Relaxed structures: Ta3Mo2Fe

Films of Ta3Mo2Fe with (110) faces were cut to different thicknesses. Each has the bulk's composition, and bare surfaces. The in-plane lattice was held at the bulk's, and all atoms relaxed.

The (110) surface of Ta3Mo2Fe (P4/mmm), 4.5 Å film, spin-polarized, relaxed in PBEsol:
12
Lattice="9.3786 0 0 0 4.4625 0 0 0 15.2313" pbc="T T F"
Mo 1.599 0 6.574
Mo 7.78 0 6.574
Ta 0 2.231 6.57
Ta 3.196 2.231 6.579
Ta 6.183 2.231 6.579
Fe 4.689 0 6.778
Fe 4.689 2.231 8.454
Ta 0 0 8.661
Ta 3.196 0 8.652
Ta 6.183 0 8.652
Mo 1.599 2.231 8.658
Mo 7.78 2.231 8.658

The (110) surface of Ta3Mo2Fe (P4/mmm), 4.5 Å film, spin-polarized, relaxed in r2SCAN (doubtful):
12
Lattice="9.4388 0 0 0 4.5054 0 0 0 15.2313" pbc="T T F"
Mo 1.616 0 6.539
Mo 7.823 0 6.539
Ta 0 2.253 6.578
Ta 3.162 2.253 6.573
Ta 6.277 2.253 6.573
Fe 4.719 0 6.66
Fe 4.719 2.253 8.572
Ta 0 0 8.654
Ta 3.162 0 8.659
Ta 6.277 0 8.659
Mo 1.616 2.253 8.692
Mo 7.823 2.253 8.692

The (110) surface of Ta3Mo2Fe (P4/mmm), 6.7 Å film, spin-polarized, relaxed in PBEsol:
18
Lattice="9.3786 0 0 0 4.4625 0 0 0 17.4625" pbc="T T F"
Mo 1.59 0 6.503
Mo 7.789 0 6.503
Ta 0 2.231 6.532
Ta 3.199 2.231 6.569
Ta 6.179 2.231 6.569
Fe 4.689 0 6.783
Ta 0 0 8.731
Ta 3.191 0 8.731
Ta 6.188 0 8.731
Mo 1.62 2.231 8.731
Fe 4.689 2.231 8.731
Mo 7.758 2.231 8.731
Fe 4.689 0 10.68
Ta 0 2.231 10.931
Ta 3.199 2.231 10.894
Ta 6.179 2.231 10.894
Mo 1.59 0 10.959
Mo 7.789 0 10.959

The (110) surface of Ta3Mo2Fe (P4/mmm), 6.7 Å film, spin-polarized, relaxed in r2SCAN (doubtful):
18
Lattice="9.4388 0 0 0 4.5054 0 0 0 17.4625" pbc="T T F"
Mo 1.626 0 6.487
Mo 7.813 0 6.487
Ta 0 2.253 6.535
Ta 3.184 2.253 6.525
Ta 6.255 2.253 6.525
Fe 4.719 0 6.597
Ta 0 0 8.731
Ta 3.182 0 8.731
Ta 6.257 0 8.731
Mo 1.627 2.253 8.731
Fe 4.719 2.253 8.731
Mo 7.812 2.253 8.731
Fe 4.719 0 10.865
Ta 0 2.253 10.928
Ta 3.184 2.253 10.938
Ta 6.255 2.253 10.938
Mo 1.626 0 10.976
Mo 7.813 0 10.976

The (110) surface of Ta3Mo2Fe (P4/mmm), 8.9 Å film, spin-polarized, relaxed in PBEsol:
24
Lattice="9.3786 0 0 0 4.4625 0 0 0 19.6938" pbc="T T F"
Mo 1.598 0 6.501
Mo 7.78 0 6.501
Ta 0 2.231 6.526
Ta 3.191 2.231 6.605
Ta 6.187 2.231 6.605
Fe 4.689 0 6.797
Ta 0 0 8.696
Ta 3.192 0 8.733
Ta 6.187 0 8.733
Mo 1.608 2.231 8.719
Mo 7.771 2.231 8.719
Fe 4.689 2.231 8.76
Fe 4.689 0 10.933
Mo 1.608 0 10.975
Mo 7.771 0 10.975
Ta 0 2.231 10.998
Ta 3.192 2.231 10.961
Ta 6.187 2.231 10.961
Fe 4.689 2.231 12.897
Ta 3.191 0 13.089
Ta 6.187 0 13.089
Ta 0 0 13.168
Mo 1.598 2.231 13.193
Mo 7.78 2.231 13.193
